Relaxed structures: Ca2MgCu4Si3

In Ca2MgCu4Si3, one Si atom in 12 (4-fold site) was replaced by Sb or Bi. All runs used one cell of 40 atoms, in which the atoms and the lattice relaxed.

Ca2MgCu4Si3 (P-4m2), relaxed in r2SCAN (our DFT code):
{"group": "P-4m2", "cell": {"a": 4.082, "c": 10.087}, "sites": [["Ca", "2g", 0, 0.5, 0.2639], ["Cu", "1c", 0.5, 0.5, 0.5], ["Cu", "1d", 0, 0, 0.5], ["Cu", "2g", 0, 0.5, 0.8563], ["Mg", "1a", 0, 0, 0], ["Si", "1b", 0.5, 0.5, 0], ["Si", "2g", 0, 0.5, 0.6262]]}

Ca2MgCu4Si3 (P-4m2), relaxed in PBEsol (our DFT code):
{"group": "P-4m2", "cell": {"a": 4.054, "c": 10.046}, "sites": [["Ca", "2g", 0, 0.5, 0.2637], ["Cu", "1c", 0.5, 0.5, 0.5], ["Cu", "1d", 0, 0, 0.5], ["Cu", "2g", 0, 0.5, 0.8557], ["Mg", "1a", 0, 0, 0], ["Si", "1b", 0.5, 0.5, 0], ["Si", "2g", 0, 0.5, 0.6261]]}

Ca2MgCu4Si3 (P-4m2), relaxed in r2SCAN+SOC (our DFT code):
{"group": "P-4m2", "cell": {"a": 4.082, "c": 10.087}, "sites": [["Ca", "2g", 0, 0.5, 0.2639], ["Cu", "1c", 0.5, 0.5, 0.5], ["Cu", "1d", 0, 0, 0.5], ["Cu", "2g", 0, 0.5, 0.8563], ["Mg", "1a", 0, 0, 0], ["Si", "1b", 0.5, 0.5, 0], ["Si", "2g", 0, 0.5, 0.6262]]}

Ca2MgCu4Si3 (P-4m2), relaxed in HSE06 (our DFT code):
{"group": "P-4m2", "cell": {"a": 4.114, "c": 10.16}, "sites": [["Ca", "2g", 0, 0.5, 0.2659], ["Cu", "1c", 0.5, 0.5, 0.5], ["Cu", "1d", 0, 0, 0.5], ["Cu", "2g", 0, 0.5, 0.8561], ["Mg", "1a", 0, 0, 0], ["Si", "1b", 0.5, 0.5, 0], ["Si", "2g", 0, 0.5, 0.6261]]}

Ca2MgCu4Si3 (P-4m2), relaxed in HSEsol (our DFT code):
{"group": "P-4m2", "cell": {"a": 4.078, "c": 10.031}, "sites": [["Ca", "2g", 0, 0.5, 0.2656], ["Cu", "1c", 0.5, 0.5, 0.5], ["Cu", "1d", 0, 0, 0.5], ["Cu", "2g", 0, 0.5, 0.8566], ["Mg", "1a", 0, 0, 0], ["Si", "1b", 0.5, 0.5, 0], ["Si", "2g", 0, 0.5, 0.6259]]}

Ca2MgCu4Si3 (P-4m2), relaxed in LDA (CP2K):
{"group": "P-4m2", "cell": {"a": 4.032, "c": 9.928}, "sites": [["Ca", "2g", 0, 0.5, 0.2644], ["Cu", "1c", 0.5, 0.5, 0.5], ["Cu", "1d", 0, 0, 0.5], ["Cu", "2g", 0, 0.5, 0.8561], ["Mg", "1a", 0, 0, 0], ["Si", "1b", 0.5, 0.5, 0], ["Si", "2g", 0, 0.5, 0.6262]]}

Sb substituting for Si (4-fold site) in Ca2MgCu4Si3 (P-4m2), 1 in 12, relaxed in r2SCAN (our DFT code):
{"group": "I-4m2", "cell": {"a": 8.186, "c": 20.42}, "sites": [["Ca", "8i", 0, 0.2473, 0.3661], ["Ca", "8i", 0, 0.2519, 0.8665], ["Cu", "2c", 0, 0.5, 0.25], ["Cu", "2d", 0, 0.5, 0.75], ["Cu", "4e", 0, 0, 0.249], ["Cu", "8h", 0.2499, 0.2501, 0.25], ["Cu", "8i", 0, 0.25, 0.574], ["Cu", "8i", 0, 0.268, 0.0744], ["Mg", "8g", 0.2438, 0.2438, 0.5], ["Sb", "2a", 0, 0, 0], ["Si", "2b", 0, 0, 0.5], ["Si", "4f", 0, 0.5, 0.5017], ["Si", "8i", 0, 0.25, 0.688], ["Si", "8i", 0, 0.2506, 0.1876]]}

Sb substituting for Si (4-fold site) in Ca2MgCu4Si3 (P-4m2), 1 in 12, relaxed in PBEsol (our DFT code):
{"group": "I-4m2", "cell": {"a": 8.131, "c": 20.316}, "sites": [["Ca", "8i", 0, 0.2472, 0.3662], ["Ca", "8i", 0, 0.2518, 0.8665], ["Cu", "2c", 0, 0.5, 0.25], ["Cu", "2d", 0, 0.5, 0.75], ["Cu", "4e", 0, 0, 0.249], ["Cu", "8h", 0.2498, 0.2502, 0.25], ["Cu", "8i", 0, 0.2499, 0.5743], ["Cu", "8i", 0, 0.2682, 0.0744], ["Mg", "8g", 0.244, 0.244, 0.5], ["Sb", "2a", 0, 0, 0], ["Si", "2b", 0, 0, 0.5], ["Si", "4f", 0, 0.5, 0.5022], ["Si", "8i", 0, 0.2499, 0.6881], ["Si", "8i", 0, 0.2506, 0.1876]]}

Sb substituting for Si (4-fold site) in Ca2MgCu4Si3 (P-4m2), 1 in 12, relaxed in r2SCAN+SOC (our DFT code):
{"group": "I-4m2", "cell": {"a": 8.186, "c": 20.421}, "sites": [["Ca", "8i", 0, 0.2473, 0.3661], ["Ca", "8i", 0, 0.2519, 0.8665], ["Cu", "2c", 0, 0.5, 0.25], ["Cu", "2d", 0, 0.5, 0.75], ["Cu", "4e", 0, 0, 0.249], ["Cu", "8h", 0.2499, 0.2501, 0.25], ["Cu", "8i", 0, 0.25, 0.574], ["Cu", "8i", 0, 0.268, 0.0744], ["Mg", "8g", 0.2438, 0.2438, 0.5], ["Sb", "2a", 0, 0, 0], ["Si", "2b", 0, 0, 0.5], ["Si", "4f", 0, 0.5, 0.5017], ["Si", "8i", 0, 0.25, 0.688], ["Si", "8i", 0, 0.2506, 0.1876]]}

Sb substituting for Si (4-fold site) in Ca2MgCu4Si3 (P-4m2), 1 in 12, relaxed in HSE06 (our DFT code):
{"group": "I-4m2", "cell": {"a": 8.249, "c": 20.587}, "sites": [["Ca", "8i", 0, 0.247, 0.3647], ["Ca", "8i", 0, 0.2516, 0.8654], ["Cu", "2c", 0, 0.5, 0.25], ["Cu", "2d", 0, 0.5, 0.75], ["Cu", "4e", 0, 0, 0.2488], ["Cu", "8h", 0.2498, 0.2502, 0.25], ["Cu", "8i", 0, 0.2499, 0.5745], ["Cu", "8i", 0, 0.2686, 0.0743], ["Mg", "8g", 0.2432, 0.2432, 0.5], ["Sb", "2a", 0, 0, 0], ["Si", "2b", 0, 0, 0.5], ["Si", "4f", 0, 0.5, 0.5022], ["Si", "8i", 0, 0.25, 0.6882], ["Si", "8i", 0, 0.2507, 0.1875]]}

Sb substituting for Si (4-fold site) in Ca2MgCu4Si3 (P-4m2), 1 in 12, relaxed in HSEsol (our DFT code):
{"group": "I-4m2", "cell": {"a": 8.17, "c": 20.344}, "sites": [["Ca", "8i", 0, 0.2473, 0.3651], ["Ca", "8i", 0, 0.2518, 0.8656], ["Cu", "2c", 0, 0.5, 0.25], ["Cu", "2d", 0, 0.5, 0.75], ["Cu", "4e", 0, 0, 0.2489], ["Cu", "8h", 0.2498, 0.2502, 0.25], ["Cu", "8i", 0, 0.2498, 0.5743], ["Cu", "8i", 0, 0.2678, 0.0741], ["Mg", "8g", 0.2435, 0.2435, 0.5], ["Sb", "2a", 0, 0, 0], ["Si", "2b", 0, 0, 0.5], ["Si", "4f", 0, 0.5, 0.5022], ["Si", "8i", 0, 0.25, 0.6883], ["Si", "8i", 0, 0.2506, 0.1876]]}

Bi substituting for Si (4-fold site) in Ca2MgCu4Si3 (P-4m2), 1 in 12, relaxed in r2SCAN (our DFT code):
{"group": "I-4m2", "cell": {"a": 8.206, "c": 20.477}, "sites": [["Bi", "2a", 0, 0, 0], ["Ca", "8i", 0, 0.2456, 0.3653], ["Ca", "8i", 0, 0.2528, 0.8657], ["Cu", "2c", 0, 0.5, 0.25], ["Cu", "2d", 0, 0.5, 0.75], ["Cu", "4e", 0, 0, 0.2486], ["Cu", "8h", 0.2499, 0.2501, 0.25], ["Cu", "8i", 0, 0.2498, 0.5747], ["Cu", "8i", 0, 0.2761, 0.0755], ["Mg", "8g", 0.242, 0.242, 0.5], ["Si", "2b", 0, 0, 0.5], ["Si", "4f", 0, 0.5, 0.5027], ["Si", "8i", 0, 0.25, 0.6884], ["Si", "8i", 0, 0.2507, 0.188]]}

Bi substituting for Si (4-fold site) in Ca2MgCu4Si3 (P-4m2), 1 in 12, relaxed in PBEsol (our DFT code):
{"group": "I-4m2", "cell": {"a": 8.151, "c": 20.375}, "sites": [["Bi", "2a", 0, 0, 0], ["Ca", "8i", 0, 0.2454, 0.3653], ["Ca", "8i", 0, 0.2528, 0.8657], ["Cu", "2c", 0, 0.5, 0.25], ["Cu", "2d", 0, 0.5, 0.75], ["Cu", "4e", 0, 0, 0.2486], ["Cu", "8h", 0.2497, 0.2503, 0.25], ["Cu", "8i", 0, 0.2497, 0.5749], ["Cu", "8i", 0, 0.2766, 0.0755], ["Mg", "8g", 0.2423, 0.2423, 0.5], ["Si", "2b", 0, 0, 0.5], ["Si", "4f", 0, 0.5, 0.5034], ["Si", "8i", 0, 0.2499, 0.6885], ["Si", "8i", 0, 0.2507, 0.1879]]}

Bi substituting for Si (4-fold site) in Ca2MgCu4Si3 (P-4m2), 1 in 12, relaxed in r2SCAN+SOC (our DFT code):
{"group": "I-4m2", "cell": {"a": 8.204, "c": 20.486}, "sites": [["Bi", "2a", 0, 0, 0], ["Ca", "8i", 0, 0.2455, 0.3652], ["Ca", "8i", 0, 0.2528, 0.8657], ["Cu", "2c", 0, 0.5, 0.25], ["Cu", "2d", 0, 0.5, 0.75], ["Cu", "4e", 0, 0, 0.2486], ["Cu", "8h", 0.2498, 0.2502, 0.25], ["Cu", "8i", 0, 0.2499, 0.5747], ["Cu", "8i", 0, 0.2767, 0.0756], ["Mg", "8g", 0.2419, 0.2419, 0.5], ["Si", "2b", 0, 0, 0.5], ["Si", "4f", 0, 0.5, 0.5028], ["Si", "8i", 0, 0.25, 0.6884], ["Si", "8i", 0, 0.2506, 0.188]]}

Bi substituting for Si (4-fold site) in Ca2MgCu4Si3 (P-4m2), 1 in 12, relaxed in HSE06 (our DFT code):
{"group": "I-4m2", "cell": {"a": 8.272, "c": 20.635}, "sites": [["Bi", "2a", 0, 0, 0], ["Ca", "8i", 0, 0.2452, 0.3637], ["Ca", "8i", 0, 0.2526, 0.8646], ["Cu", "2c", 0, 0.5, 0.25], ["Cu", "2d", 0, 0.5, 0.75], ["Cu", "4e", 0, 0, 0.2484], ["Cu", "8h", 0.2498, 0.2502, 0.25], ["Cu", "8i", 0, 0.2497, 0.5751], ["Cu", "8i", 0, 0.2771, 0.0754], ["Mg", "8g", 0.2415, 0.2415, 0.5], ["Si", "2b", 0, 0, 0.5], ["Si", "4f", 0, 0.5, 0.5033], ["Si", "8i", 0, 0.2499, 0.6887], ["Si", "8i", 0, 0.2506, 0.188]]}

Bi substituting for Si (4-fold site) in Ca2MgCu4Si3 (P-4m2), 1 in 12, relaxed in HSEsol (our DFT code):
{"group": "I-4m2", "cell": {"a": 8.193, "c": 20.391}, "sites": [["Bi", "2a", 0, 0, 0], ["Ca", "8i", 0, 0.2455, 0.3642], ["Ca", "8i", 0, 0.2528, 0.8648], ["Cu", "2c", 0, 0.5, 0.25], ["Cu", "2d", 0, 0.5, 0.75], ["Cu", "4e", 0, 0, 0.2485], ["Cu", "8h", 0.2498, 0.2502, 0.25], ["Cu", "8i", 0, 0.2496, 0.5749], ["Cu", "8i", 0, 0.2761, 0.0752], ["Mg", "8g", 0.2418, 0.2418, 0.5], ["Si", "2b", 0, 0, 0.5], ["Si", "4f", 0, 0.5, 0.5033], ["Si", "8i", 0, 0.2499, 0.6887], ["Si", "8i", 0, 0.2506, 0.1881]]}

Bi substituting for Si (4-fold site) in Ca2MgCu4Si3 (P-4m2), 1 in 12, relaxed in LDA (CP2K):
{"group": "I-4m2", "cell": {"a": 8.108, "c": 20.129}, "sites": [["Bi", "2a", 0, 0, 0], ["Ca", "8i", 0, 0.2458, 0.3652], ["Ca", "8i", 0, 0.2524, 0.8657], ["Cu", "2c", 0, 0.5, 0.25], ["Cu", "2d", 0, 0.5, 0.75], ["Cu", "4e", 0, 0, 0.2485], ["Cu", "8h", 0.2497, 0.2503, 0.25], ["Cu", "8i", 0, 0.2497, 0.5749], ["Cu", "8i", 0, 0.277, 0.0751], ["Mg", "8g", 0.2418, 0.2418, 0.5], ["Si", "2b", 0, 0, 0.5], ["Si", "4f", 0, 0.5, 0.5038], ["Si", "8i", 0, 0.2498, 0.6885], ["Si", "8i", 0, 0.2506, 0.1879]]}
